Relaxed structures: ScAl2N3

In ScAl2N3, every Sc atom was replaced by Ga or Y. Each began in the structure of ScAl2N3, and the atoms and the lattice relaxed within its symmetry.

ScAl2N3 (P3m1), relaxed in MS2 (VASP):
{"group": "P3m1", "cell": {"a": 3.196, "c": 7.973}, "sites": [["Al", "1a", 0, 0, 0.9909], ["Al", "1c", "2/3", "1/3", 0.6786], ["N", "1a", 0, 0, 0.2271], ["N", "1b", "1/3", "2/3", 0.6033], ["N", "1c", "2/3", "1/3", 0.9161], ["Sc", "1b", "1/3", "2/3", 0.334]]}

YAl2N3 (P3m1), unstable to distortion according to a learned potential, relaxed in MS2 (VASP):
{"group": "P3m1", "cell": {"a": 3.266, "c": 8.261}, "sites": [["Al", "1a", 0, 0, 0.9856], ["Al", "1c", "2/3", "1/3", 0.6867], ["N", "1a", 0, 0, 0.2128], ["N", "1b", "1/3", "2/3", 0.615], ["N", "1c", "2/3", "1/3", 0.916], ["Y", "1b", "1/3", "2/3", 0.3338]]}

YAl2N3 (P3m1), unstable to distortion according to a learned potential, relaxed in LDA (CP2K):
{"group": "P3m1", "cell": {"a": 3.237, "c": 8.201}, "sites": [["Al", "1a", 0, 0, 0.9855], ["Al", "1c", "2/3", "1/3", 0.686], ["N", "1a", 0, 0, 0.2136], ["N", "1b", "1/3", "2/3", 0.6144], ["N", "1c", "2/3", "1/3", 0.9158], ["Y", "1b", "1/3", "2/3", 0.3348]]}

GaAl2N3 (P3m1), held on the lattice of ScAl2N3, relaxed in PBEsol (VASP):
{"group": "P3m1", "cell": {"a": 3.193, "c": 7.953}, "sites": [["Al", "1a", 0, 0, 0.9981], ["Al", "1c", "2/3", "1/3", 0.6692], ["Ga", "1b", "1/3", "2/3", 0.334], ["N", "1a", 0, 0, 0.2436], ["N", "1b", "1/3", "2/3", 0.5889], ["N", "1c", "2/3", "1/3", 0.9162]]}

GaAl2N3 (P3m1), held on the lattice of ScAl2N3, relaxed in PBE (ABINIT):
{"group": "P3m1", "cell": {"a": 3.214, "c": 8.0}, "sites": [["Al", "1a", 0, 0, 0.9976], ["Al", "1c", "2/3", "1/3", 0.6697], ["Ga", "1b", "1/3", "2/3", 0.3339], ["N", "1a", 0, 0, 0.2425], ["N", "1b", "1/3", "2/3", 0.5902], ["N", "1c", "2/3", "1/3", 0.9162]]}
